HfMoN2 (P4/nmm)

HfMoN2 was built from HfTiN2 (P4/nmm; itself made from TiN by substitution) by replacing Ti by Mo.

PBE: plane-wave DFT (VASP), gave the structure
MACE-MPA-0: machine-learned potential, relaxed for itself

Computing times, on virtual CPUs of a shared server
Method | k-points | One run
PBE (VASP) | 12×12×5 | 3.7 min on 1 CPU
TPSS (VASP) | 12×12×5 | 4 min on 4 CPUs
MACE-MPA-0 | n/a | under 1 s on 1 CPU
One run is the wall time to compute the 8-atom cell from scratch, at fixed geometry with those k-points, plus any analysis of its bands, orbitals and charges, which differs between methods.

A machine-learned potential finds that this structure, once disturbed, distorts and gains at least 38 meV per atom. The density of states is a broadened average over interpolated bands, and can be 20% or more from the value at the Fermi level itself.

Property | Method and value
Formation energy (eV/atom) | PBE gives −0.947, MACE-MPA-0 gives −1.046
Volume per atom (Å³) | PBE gives 10.91, MACE-MPA-0 gives 11.24
Density of states at E_F (states/eV per atom) | PBE gives 0.63

It has no band gap in PBE, and the states at the Fermi level are mainly Mo d.

At 0 K, MACE-MPA-0 finds it unstable, with imaginary vibration at the zone centre (down to 63i cm⁻¹).

The crystal is tetragonal (P4/nmm). Its primitive cell in extended XYZ format, in Å:
8
Lattice="3.1026 0 0 0 3.1026 0 0 0 9.0687" pbc="T T T"
N 1.551 0 1.026
N 0 1.551 3.575
N 1.551 0 5.494
N 0 1.551 8.043
Mo 1.551 0 3.311
Mo 0 1.551 5.758
Hf 1.551 0 7.795
Hf 0 1.551 1.274